Relaxed structures: Mn2Sb

In Mn2Sb, every Sb atom was replaced by P, As, Sn or Bi. Each began in the structure of Mn2Sb, and the atoms and the lattice relaxed within its symmetry.

Mn2Sb (P4/nmm), spin-polarized, not the ground state, relaxed in MS-B86bl (VASP) (doubtful):
{"group": "P4/nmm", "origin": 2, "cell": {"a": 3.989, "c": 6.669}, "sites": [["Mn", "2a", 0.25, 0.75, 0], ["Mn", "2c", 0.25, 0.25, 0.6993], ["Sb", "2c", 0.25, 0.25, 0.2874]]}

Mn2Sb (P4/nmm), spin-polarized, not the ground state, relaxed in HSE06 (our DFT code) (doubtful):
{"group": "P4/nmm", "origin": 2, "cell": {"a": 4.165, "c": 7.198}, "sites": [["Mn", "2a", 0.25, 0.75, 0], ["Mn", "2c", 0.25, 0.25, 0.6815], ["Sb", "2c", 0.25, 0.25, 0.2835]]}

Mn2P (P4/nmm), spin-polarized, not the ground state, relaxed in PBEsol (our DFT code):
{"group": "P4/nmm", "origin": 2, "cell": {"a": 3.38, "c": 5.964}, "sites": [["Mn", "2a", 0.25, 0.75, 0], ["Mn", "2c", 0.25, 0.25, 0.6386], ["P", "2c", 0.25, 0.25, 0.2614]]}

Mn2P (P4/nmm), spin-polarized, not the ground state, relaxed in MS-B86bl (VASP) (doubtful):
{"group": "P4/nmm", "origin": 2, "cell": {"a": 3.473, "c": 6.083}, "sites": [["Mn", "2a", 0.25, 0.75, 0], ["Mn", "2c", 0.25, 0.25, 0.6342], ["P", "2c", 0.25, 0.25, 0.2537]]}

Mn2P (P4/nmm), spin-polarized, not the ground state, relaxed in HSE06 (our DFT code) (doubtful):
{"group": "P4/nmm", "origin": 2, "cell": {"a": 3.834, "c": 6.68}, "sites": [["Mn", "2a", 0.25, 0.75, 0], ["Mn", "2c", 0.25, 0.25, 0.6534], ["P", "2c", 0.25, 0.25, 0.2705]]}

Mn2As (P4/nmm), spin-polarized, relaxed in MS-B86bl (VASP):
{"group": "P4/nmm", "origin": 2, "cell": {"a": 3.576, "c": 6.356}, "sites": [["As", "2c", 0.25, 0.25, 0.258], ["Mn", "2a", 0.25, 0.75, 0], ["Mn", "2c", 0.25, 0.25, 0.64]]}

Mn2Sn (P4/nmm), spin-polarized, relaxed in PBEsol (our DFT code) (doubtful):
{"group": "P4/nmm", "origin": 2, "cell": {"a": 3.852, "c": 6.131}, "sites": [["Mn", "2a", 0.25, 0.75, 0], ["Mn", "2c", 0.25, 0.25, 0.7644], ["Sn", "2c", 0.25, 0.25, 0.3192]]}

Mn2Sn (P4/nmm), spin-polarized, relaxed in r2SCAN (our DFT code) (doubtful):
{"group": "P4/nmm", "origin": 2, "cell": {"a": 4.018, "c": 6.903}, "sites": [["Mn", "2a", 0.25, 0.75, 0], ["Mn", "2c", 0.25, 0.25, 0.6934], ["Sn", "2c", 0.25, 0.25, 0.2905]]}

Mn2Sn (P4/nmm), spin-polarized, relaxed in MS-B86bl (VASP) (doubtful):
{"group": "P4/nmm", "origin": 2, "cell": {"a": 3.927, "c": 6.722}, "sites": [["Mn", "2a", 0.25, 0.75, 0], ["Mn", "2c", 0.25, 0.25, 0.6993], ["Sn", "2c", 0.25, 0.25, 0.2882]]}

Mn2Sn (P4/nmm), spin-polarized, relaxed in HSE06 (our DFT code) (doubtful):
{"group": "P4/nmm", "origin": 2, "cell": {"a": 4.132, "c": 7.031}, "sites": [["Mn", "2a", 0.25, 0.75, 0], ["Mn", "2c", 0.25, 0.25, 0.6844], ["Sn", "2c", 0.25, 0.25, 0.2842]]}

Mn2Bi (P4/nmm), spin-polarized, not the ground state, relaxed in PBEsol (our DFT code):
{"group": "P4/nmm", "origin": 2, "cell": {"a": 3.953, "c": 6.451}, "sites": [["Bi", "2c", 0.25, 0.25, 0.3035], ["Mn", "2a", 0.25, 0.75, 0], ["Mn", "2c", 0.25, 0.25, 0.7482]]}

Mn2Bi (P4/nmm), spin-polarized, not the ground state, relaxed in MS-B86bl (VASP) (doubtful):
{"group": "P4/nmm", "origin": 2, "cell": {"a": 4.096, "c": 7.024}, "sites": [["Bi", "2c", 0.25, 0.25, 0.3023], ["Mn", "2a", 0.25, 0.75, 0], ["Mn", "2c", 0.25, 0.25, 0.7181]]}

Mn2As (P4/nmm), held on the lattice of Mn2Sb, spin-polarized, relaxed in PBEsol (our DFT code):
{"group": "P4/nmm", "origin": 2, "cell": {"a": 3.863, "c": 6.218}, "sites": [["As", "2c", 0.25, 0.25, 0.2538], ["Mn", "2a", 0.25, 0.75, 0], ["Mn", "2c", 0.25, 0.25, 0.6696]]}

Mn2As (P4/nmm), held on the lattice of Mn2Sb, spin-polarized, relaxed in r2SCAN (our DFT code) (doubtful):
{"group": "P4/nmm", "origin": 2, "cell": {"a": 4.036, "c": 6.788}, "sites": [["As", "2c", 0.25, 0.25, 0.2737], ["Mn", "2a", 0.25, 0.75, 0], ["Mn", "2c", 0.25, 0.25, 0.6691]]}

Mn2As (P4/nmm), held on the lattice of Mn2Sb, spin-polarized, relaxed in MS-B86bl (VASP) (doubtful):
{"group": "P4/nmm", "origin": 2, "cell": {"a": 3.989, "c": 6.669}, "sites": [["As", "2c", 0.25, 0.25, 0.2689], ["Mn", "2a", 0.25, 0.75, 0], ["Mn", "2c", 0.25, 0.25, 0.6723]]}

Mn2As (P4/nmm), held on the lattice of Mn2Sb, spin-polarized, relaxed in HSE06 (our DFT code) (doubtful):
{"group": "P4/nmm", "origin": 2, "cell": {"a": 4.168, "c": 7.186}, "sites": [["As", "2c", 0.25, 0.25, 0.2713], ["Mn", "2a", 0.25, 0.75, 0], ["Mn", "2c", 0.25, 0.25, 0.6635]]}
